ZrTi2MoN4 (R3m)

The starting structure is that of TiN (Fm-3m), with 1/4 of the Ti replaced by Zr and 1/4 of the Ti replaced by Mo in one ordered arrangement.

How was it computed?
The geometry is from PBEsol (VASP, 520 eV cutoff) under symmetry constraints. Values from the machine-learned potential PET-MAD-S 1.6 follow a separate relaxation.

Computing times, on virtual CPUs of a shared server
Method | k-points | One run
PBEsol (VASP) | 14×14×14 | 2.2 min on 6 CPUs
PET-MAD-S 1.6 | n/a | under 1 s on 1 CPU
One run is the wall time to compute the 8-atom cell from scratch, at fixed geometry with those k-points, plus any analysis of its bands, orbitals and charges, which differs between methods.

A machine-learned potential finds that this structure, once disturbed, distorts and gains at least 17 meV per atom. The density of states is a broadened average over interpolated bands, and can be 20% or more from the value at the Fermi level itself. The k-mesh alone can make changes of about 3% in the density of states, so its trend here is hardly resolved.

What does the calculation predict?
Formation energy (eV/atom): PBEsol gives −1.522, PET-MAD-S 1.6 gives −1.507
Volume per atom (Å³): PBEsol gives 10.05, PET-MAD-S 1.6 gives 10.28
Bulk modulus (GPa): PET-MAD-S 1.6 gives 244
Density of states at E_F (states/eV per atom): PBEsol gives 0.47

It has no band gap in PBEsol, and the states at the Fermi level are mainly Ti d and Mo d.

What is known of its stability?
At 0 K, PET-MAD-S 1.6 finds it unstable, with imaginary vibration in a supercell of 32 atoms (down to 285i cm⁻¹).

Where are the atoms?
data_ZrTi2MoN4
_symmetry_space_group_name_H-M 'R3m'
_symmetry_Int_Tables_number 160
_cell_length_a 3.049
_cell_length_b 3.049
_cell_length_c 29.95
_cell_angle_alpha 90
_cell_angle_beta 90
_cell_angle_gamma 120
loop_
_atom_site_label
_atom_site_fract_x
_atom_site_fract_y
_atom_site_fract_z
N1 0 0 0.6219
N2 0 0 0.8711
N3 0 0 0.1266
N4 0 0 0.3799
Ti1 0 0 0.4994
Ti2 0 0 0.7526
Zr1 0 0 0.0013
Mo1 0 0 0.2471